Relaxed structures: ZrNbMn

In ZrNbMn, every Nb atom was replaced by Ti, V, Hf or Ta. Each began in the structure of ZrNbMn, and the atoms and the lattice relaxed within its symmetry.

ZrVMn (Imma), held on the lattice of ZrNbMn, spin-polarized, relaxed in PBE (VASP) (doubtful):
{"group": "Imma", "cell": {"a": 5.299, "b": 5.521, "c": 7.092}, "sites": [["Mn", "4d", 0.25, 0.25, 0.75], ["V", "4b", 0, 0, 0.5], ["Zr", "4e", 0, 0.25, 0.1201]]}
